Relaxed structures: MoAs2

Films of MoAs2 with (010) faces were cut to different thicknesses. Each has the bulk's composition, and bare surfaces. The in-plane lattice was held at the bulk's, and all atoms relaxed.

The (010) surface of MoAs2 (C2/m), 4.9 Å film, relaxed in r2SCAN:
18
Lattice="8.5652 -0.0175 0 -2.9643 7.151 0 0 0 16.2777" pbc="T T F"
As 5.163 0.991 6.341
As 0.438 6.143 6.341
As 0.312 1.498 6.559
As 5.289 5.636 6.559
Mo 4.147 3.32 6.668
Mo 1.454 3.814 6.668
Mo 7.124 0.37 8.139
As 2.568 1.948 8.139
As 6.124 2.75 8.139
As -0.523 4.383 8.139
As 3.033 5.185 8.139
Mo -1.523 6.764 8.139
Mo 4.147 3.32 9.61
Mo 1.454 3.814 9.61
As 0.312 1.498 9.719
As 5.289 5.636 9.719
As 5.163 0.991 9.936
As 0.438 6.143 9.936

The (010) surface of MoAs2 (C2/m), 4.9 Å film, relaxed in PBEsol:
18
Lattice="8.5456 -0.0001 0 -2.9431 7.0927 0 0 0 16.2777" pbc="T T F"
As 5.147 0.988 6.375
As 0.455 6.104 6.375
As 0.298 1.498 6.592
As 5.304 5.595 6.592
Mo 4.135 3.311 6.677
Mo 1.467 3.782 6.677
Mo 7.099 0.381 8.139
As 2.595 1.92 8.139
As 6.11 2.762 8.139
As -0.508 4.331 8.139
As 3.008 5.173 8.139
Mo -1.497 6.711 8.139
Mo 4.135 3.311 9.601
Mo 1.467 3.782 9.601
As 0.298 1.498 9.686
As 5.304 5.595 9.686
As 5.147 0.988 9.903
As 0.455 6.104 9.903

The (010) surface of MoAs2 (C2/m), 6.6 Å film, relaxed in r2SCAN:
24
Lattice="8.5652 -0.0175 0 -2.9643 7.151 0 0 0 17.9165" pbc="T T F"
As 5.159 0.977 6.344
As 0.442 6.157 6.344
As 0.322 1.506 6.538
As 5.279 5.628 6.538
Mo 4.143 3.324 6.69
Mo 1.458 3.81 6.69
Mo 7.121 0.332 8.127
As 6.148 2.738 8.081
As -0.547 4.396 8.081
Mo -1.52 6.801 8.127
As 2.568 2.033 8.188
As 3.033 5.1 8.188
As 0.232 1.534 9.729
As 5.369 5.6 9.729
As 5.218 0.811 9.836
Mo 4.245 3.217 9.79
Mo 1.356 3.916 9.79
As 0.383 6.322 9.836
Mo 7.223 0.225 11.226
Mo -1.622 6.908 11.226
As 2.478 2.061 11.379
As 3.123 5.072 11.379
As 6.207 2.572 11.573
As -0.606 4.561 11.573

The (010) surface of MoAs2 (C2/m), 6.6 Å film, relaxed in PBEsol:
24
Lattice="8.5456 -0.0001 0 -2.9431 7.0927 0 0 0 17.9165" pbc="T T F"
As 5.144 0.97 6.391
As 0.458 6.123 6.391
As 0.312 1.509 6.572
As 5.29 5.583 6.572
Mo 4.133 3.306 6.718
Mo 1.47 3.787 6.718
Mo 7.108 0.344 8.136
As 6.141 2.737 8.095
As -0.538 4.356 8.095
Mo -1.506 6.748 8.136
As 2.578 2 8.205
As 3.024 5.093 8.205
As 0.223 1.546 9.711
As 5.379 5.546 9.711
As 5.206 0.809 9.821
Mo 4.239 3.202 9.781
Mo 1.364 3.891 9.781
As 0.396 6.284 9.821
Mo 7.214 0.24 11.199
Mo -1.612 6.852 11.199
As 2.489 2.037 11.344
As 3.114 5.056 11.344
As 6.203 2.576 11.526
As -0.6 4.516 11.526

The (010) surface of MoAs2 (C2/m), 8.2 Å film, relaxed in r2SCAN:
30
Lattice="8.5652 -0.0175 0 -2.9643 7.151 0 0 0 19.5553" pbc="T T F"
As 5.154 0.987 6.311
As 0.447 6.146 6.311
As 0.327 1.492 6.548
As 5.274 5.642 6.548
Mo 4.139 3.328 6.661
Mo 1.462 3.805 6.661
Mo 7.112 0.347 8.117
As 6.149 2.747 8.052
As -0.548 4.386 8.052
Mo -1.511 6.787 8.117
As 2.566 2.027 8.158
As 3.035 5.106 8.158
As 5.2 0.814 9.778
As 0.212 1.431 9.778
Mo 4.234 3.239 9.778
Mo 1.367 3.895 9.778
As 5.389 5.703 9.778
As 0.401 6.319 9.778
Mo 7.112 0.347 11.438
As 2.566 2.027 11.397
As 3.035 5.106 11.397
Mo -1.511 6.787 11.438
As 6.149 2.747 11.503
As -0.548 4.386 11.503
Mo 4.139 3.328 12.894
Mo 1.462 3.805 12.894
As 0.327 1.492 13.008
As 5.274 5.642 13.008
As 5.154 0.987 13.244
As 0.447 6.146 13.244

The (010) surface of MoAs2 (C2/m), 8.2 Å film, relaxed in PBEsol:
30
Lattice="8.5456 -0.0001 0 -2.9431 7.0927 0 0 0 19.5553" pbc="T T F"
As 5.143 0.98 6.37
As 0.46 6.113 6.37
As 0.313 1.495 6.596
As 5.29 5.597 6.596
Mo 4.132 3.314 6.697
Mo 1.471 3.779 6.697
Mo 7.097 0.36 8.144
As 6.137 2.75 8.08
As -0.535 4.342 8.08
Mo -1.495 6.732 8.144
As 2.579 1.995 8.181
As 3.023 5.097 8.181
As 5.186 0.824 9.778
As 0.22 1.442 9.778
Mo 4.222 3.228 9.778
Mo 1.381 3.864 9.778
As 5.382 5.65 9.778
As 0.416 6.268 9.778
Mo 7.097 0.36 11.411
As 2.579 1.995 11.374
As 3.023 5.097 11.374
Mo -1.495 6.732 11.411
As 6.137 2.75 11.476
As -0.535 4.342 11.476
Mo 4.132 3.314 12.858
Mo 1.471 3.779 12.858
As 0.313 1.495 12.959
As 5.29 5.597 12.959
As 5.143 0.98 13.186
As 0.46 6.113 13.186

The (010) surface of MoAs2 (C2/m), 9.8 Å film, relaxed in r2SCAN:
36
Lattice="8.5652 -0.0175 0 -2.9643 7.151 0 0 0 21.1942" pbc="T T F"
As 5.153 0.987 6.299
As 0.448 6.147 6.299
As 0.335 1.503 6.532
As 5.266 5.631 6.532
Mo 4.13 3.322 6.663
Mo 1.471 3.812 6.663
As 6.157 2.745 8.028
As -0.556 4.389 8.028
Mo 7.118 0.347 8.086
Mo -1.517 6.786 8.086
As 2.558 2.028 8.166
As 3.043 5.106 8.166
As 5.203 0.809 9.752
As 0.214 1.43 9.751
Mo 4.259 3.236 9.762
Mo 1.342 3.897 9.762
As 5.387 5.703 9.751
As 0.398 6.325 9.752
Mo 7.106 0.313 11.432
As 2.586 2.137 11.443
As 6.163 2.741 11.442
As -0.562 4.393 11.442
As 3.015 4.997 11.443
Mo -1.506 6.82 11.432
As 0.243 1.539 13.028
As 5.358 5.595 13.028
Mo 4.248 3.202 13.109
Mo 1.353 3.931 13.109
As 5.209 0.805 13.166
As 0.392 6.329 13.166
Mo 7.235 0.227 14.531
Mo -1.634 6.906 14.531
As 2.465 2.064 14.662
As 3.135 5.069 14.662
As 6.213 2.562 14.896
As -0.612 4.571 14.896

The (010) surface of MoAs2 (C2/m), 9.8 Å film, relaxed in PBEsol:
36
Lattice="8.5456 -0.0001 0 -2.9431 7.0927 0 0 0 21.1942" pbc="T T F"
As 5.141 0.979 6.37
As 0.461 6.114 6.37
As 0.323 1.505 6.591
As 5.28 5.588 6.591
Mo 4.125 3.305 6.716
Mo 1.478 3.787 6.716
Mo 7.104 0.357 8.124
As 6.146 2.746 8.071
As -0.543 4.347 8.071
Mo -1.501 6.735 8.124
As 2.572 1.996 8.203
As 3.031 5.096 8.203
As 5.192 0.814 9.765
As 0.22 1.443 9.761
Mo 4.248 3.222 9.781
Mo 1.355 3.871 9.781
As 5.382 5.65 9.761
As 0.41 6.279 9.765
Mo 7.099 0.324 11.413
As 2.581 2.104 11.433
As 6.155 2.733 11.43
As -0.552 4.36 11.43
As 3.021 4.989 11.433
Mo -1.497 6.769 11.413
As 0.229 1.55 12.991
As 5.373 5.543 12.991
As 5.201 0.8 13.124
Mo 4.243 3.189 13.07
Mo 1.359 3.904 13.07
As 0.402 6.292 13.124
Mo 7.222 0.241 14.478
Mo -1.62 6.852 14.478
As 2.479 2.041 14.603
As 3.124 5.051 14.603
As 6.206 2.568 14.825
As -0.603 4.525 14.825
